Relaxed structures: WIr2Al

Films of WIr2Al with (110) faces were cut to different thicknesses. Each has the bulk's composition, and bare surfaces. The in-plane lattice was held at the bulk's, and all atoms relaxed.

The (110) surface of WIr2Al (P4/mmm), 4.0 Å film, relaxed in r2SCAN:
8
Lattice="7.0142 0 0 0 4.0151 0 0 0 14.9994" pbc="T T F"
Al 3.507 0 6.367
Ir 1.898 2.008 6.566
Ir 5.116 2.008 6.566
W 0 0 6.675
W 0 2.008 8.325
Ir 1.898 0 8.433
Ir 5.116 0 8.433
Al 3.507 2.008 8.632

The (110) surface of WIr2Al (P4/mmm), 4.0 Å film, relaxed in PBEsol:
8
Lattice="7.0122 0 0 0 4.0013 0 0 0 14.9994" pbc="T T F"
Al 3.506 0 6.353
Ir 1.888 2.001 6.575
Ir 5.124 2.001 6.575
W 0 0 6.669
W 0 2.001 8.33
Ir 1.888 0 8.425
Ir 5.124 0 8.425
Al 3.506 2.001 8.647

The (110) surface of WIr2Al (P4/mmm), 6.0 Å film, relaxed in r2SCAN:
12
Lattice="7.0142 0 0 0 4.0151 0 0 0 16.9989" pbc="T T F"
Al 3.507 0 6.245
W 0 0 6.636
Ir 1.867 2.008 6.568
Ir 5.147 2.008 6.568
Ir 1.865 0 8.499
Ir 5.149 0 8.499
W 0 2.008 8.499
Al 3.507 2.008 8.499
W 0 0 10.363
Ir 1.867 2.008 10.43
Ir 5.147 2.008 10.43
Al 3.507 0 10.754

The (110) surface of WIr2Al (P4/mmm), 6.0 Å film, relaxed in PBEsol:
12
Lattice="7.0122 0 0 0 4.0013 0 0 0 16.9989" pbc="T T F"
Al 3.506 0 6.234
W 0 0 6.635
Ir 1.859 2.001 6.578
Ir 5.153 2.001 6.578
Ir 1.846 0 8.499
Ir 5.166 0 8.499
W 0 2.001 8.499
Al 3.506 2.001 8.499
W 0 0 10.364
Ir 1.859 2.001 10.421
Ir 5.153 2.001 10.421
Al 3.506 0 10.765

The (110) surface of WIr2Al (P4/mmm), 8.0 Å film, relaxed in r2SCAN:
16
Lattice="7.0142 0 0 0 4.0151 0 0 0 18.9983" pbc="T T F"
Al 3.507 0 6.235
Ir 1.865 2.008 6.549
Ir 5.15 2.008 6.549
W 0 0 6.712
Al 3.507 2.008 8.404
Ir 1.91 0 8.507
Ir 5.105 0 8.507
W 0 2.008 8.469
W 0 0 10.529
Ir 1.91 2.008 10.491
Ir 5.105 2.008 10.491
Al 3.507 0 10.594
W 0 2.008 12.286
Ir 1.865 0 12.45
Ir 5.15 0 12.45
Al 3.507 2.008 12.763

The (110) surface of WIr2Al (P4/mmm), 8.0 Å film, relaxed in PBEsol:
16
Lattice="7.0122 0 0 0 4.0013 0 0 0 18.9983" pbc="T T F"
Al 3.506 0 6.228
Ir 1.847 2.001 6.56
Ir 5.165 2.001 6.56
W 0 0 6.712
Al 3.506 2.001 8.404
Ir 1.895 0 8.511
Ir 5.117 0 8.511
W 0 2.001 8.484
W 0 0 10.515
Ir 1.895 2.001 10.487
Ir 5.117 2.001 10.487
Al 3.506 0 10.594
W 0 2.001 12.286
Ir 1.847 0 12.438
Ir 5.165 0 12.438
Al 3.506 2.001 12.771

The (110) surface of WIr2Al (P4/mmm), 10.0 Å film, relaxed in r2SCAN:
20
Lattice="7.0142 0 0 0 4.0151 0 0 0 20.9977" pbc="T T F"
Al 3.507 0 6.21
Ir 1.905 2.008 6.564
Ir 5.109 2.008 6.564
W 0 0 6.662
W 0 2.008 8.435
Al 3.507 2.008 8.449
Ir 1.878 0 8.505
Ir 5.136 0 8.505
W 0 0 10.499
Al 3.507 0 10.499
Ir 1.864 2.008 10.499
Ir 5.15 2.008 10.499
Ir 1.878 0 12.493
Ir 5.136 0 12.493
Al 3.507 2.008 12.549
W 0 2.008 12.563
W 0 0 14.336
Ir 1.905 2.008 14.433
Ir 5.109 2.008 14.433
Al 3.507 0 14.788

The (110) surface of WIr2Al (P4/mmm), 10.0 Å film, relaxed in PBEsol:
20
Lattice="7.0122 0 0 0 4.0013 0 0 0 20.9977" pbc="T T F"
Al 3.506 0 6.204
Ir 1.891 2.001 6.58
Ir 5.122 2.001 6.58
W 0 0 6.67
Ir 1.862 0 8.511
Ir 5.15 0 8.511
W 0 2.001 8.453
Al 3.506 2.001 8.453
W 0 0 10.499
Al 3.506 0 10.499
Ir 1.854 2.001 10.499
Ir 5.158 2.001 10.499
Ir 1.862 0 12.487
Ir 5.15 0 12.487
W 0 2.001 12.545
Al 3.506 2.001 12.545
W 0 0 14.328
Ir 1.891 2.001 14.418
Ir 5.122 2.001 14.418
Al 3.506 0 14.794
